Crystal record: Mg2BeSe3 (Cc)

Mg2BeSe3 was modelled from Mg2ZnS3 (Cc) by replacing Zn by Be, then replacing S by Se.

How was it computed?
We optimised the atoms and lattice with plane-wave HSE06, keeping the symmetry. For comparison we relaxed it with r2SCAN and the hybrid HSEsol+SOC.

Computing times, on virtual CPUs of a shared Intel Xeon server
Method | k-points | One run
HSE06 | 3×3×3 | 4.6 min on 2 CPUs
r2SCAN | 5×5×4 | 3.1 min on 2 CPUs
r2SCAN+D3(BJ)-ATM | 5×5×4 | 1.7 min on 2 CPUs
HSEsol+SOC | 3×3×3 | 4.9 min on 16 CPUs
One run is the wall time to compute the 12-atom cell from scratch, at fixed geometry with those k-points, plus any analysis of its bands, orbitals and charges, which differs between methods. Semilocal runs correct the energies, forces and stresses of HSE06 and HSEsol+SOC for a coarse k-mesh, and a single run's time leaves them out.

HSEsol is HSE06's screened hybrid on PBEsol in place of PBE. The HSE06 k-mesh is coarse, which can put its gap about 0.05 eV off.

Where are the atoms?
The crystal is monoclinic (Cc). Its primitive cell in POSCAR format:
Mg2BeSe3
1.0
-6.0813 1.0726 -3.2942
6.0813 1.0726 -3.2942
0 -6.8558 0.0172
Mg Se Be
4 6 2
Direct
0.9173 0.0874 0
0.0874 0.9173 0.5
0.7431 0.2578 0.5007
0.2578 0.7431 0.0007
0.9298 0.7599 0.1085
0.7599 0.9298 0.6085
0.1546 0.6165 0.6095
0.6165 0.1546 0.1095
0.3274 0.4613 0.1527
0.4613 0.3274 0.6527
0.5809 0.4268 0.0051
0.4268 0.5809 0.5051

What does the calculation predict?
Band gap (eV): HSE06 gives 3.80, r2SCAN gives 3.45, HSEsol+SOC gives 3.56
Formation energy (eV/atom): HSE06 gives −1.214, r2SCAN gives −1.251
Volume per atom (Å³): HSE06 gives 22.87, r2SCAN gives 22.91, HSEsol+SOC gives 22.44
Harmonic-mean electron mass (m_e): r2SCAN gives 0.393, HSEsol+SOC gives 0.376
Harmonic-mean hole mass (m_e): r2SCAN gives 0.58, HSEsol+SOC gives 0.48

In HSE06 the gap is direct. PBEsol in a DFT program disagrees on the harmonic-mean electron mass, giving 0.190 m_e.

What is known of its stability?
At 0 K, HSE06 finds no imaginary vibration at the zone centre.